Relaxed structures: CrMoN2

In CrMoN2, every Cr atom was replaced by Al, Ti, V or W. Each began in the structure of CrMoN2, and the atoms and the lattice relaxed within its symmetry.

CrMoN2 (P63/mmc), relaxed in AM05 (SIESTA) (doubtful):
{"group": "P6_3/mmc", "cell": {"a": 2.737, "c": 10.852}, "sites": [["Cr", "2b", 0, 0, 0.25], ["Mo", "2a", 0, 0, 0], ["N", "4f", "1/3", "2/3", 0.1354]]}

AlMoN2 (P63/mmc), unstable to distortion according to a learned potential, relaxed in AM05 (SIESTA):
{"group": "P6_3/mmc", "cell": {"a": 2.803, "c": 10.954}, "sites": [["Al", "2b", 0, 0, 0.25], ["Mo", "2a", 0, 0, 0], ["N", "4f", "1/3", "2/3", 0.1326]]}

VMoN2 (P63/mmc), relaxed in AM05 (SIESTA):
{"group": "P6_3/mmc", "cell": {"a": 2.764, "c": 10.959}, "sites": [["Mo", "2a", 0, 0, 0], ["N", "4f", "1/3", "2/3", 0.1332], ["V", "2b", 0, 0, 0.25]]}

WMoN2 (P63/mmc), relaxed in AM05 (SIESTA):
{"group": "P6_3/mmc", "cell": {"a": 2.837, "c": 11.369}, "sites": [["Mo", "2a", 0, 0, 0], ["N", "4f", "1/3", "2/3", 0.1304], ["W", "2b", 0, 0, 0.25]]}

VMoN2 (P63/mmc), held on the lattice of CrMoN2, relaxed in PBE (VASP):
{"group": "P6_3/mmc", "cell": {"a": 2.771, "c": 10.942}, "sites": [["Mo", "2a", 0, 0, 0], ["N", "4f", "1/3", "2/3", 0.1333], ["V", "2b", 0, 0, 0.25]]}

VMoN2 (P63/mmc), held on the lattice of CrMoN2, relaxed in AM05 (SIESTA):
{"group": "P6_3/mmc", "cell": {"a": 2.737, "c": 10.852}, "sites": [["Mo", "2a", 0, 0, 0], ["N", "4f", "1/3", "2/3", 0.1334], ["V", "2b", 0, 0, 0.25]]}
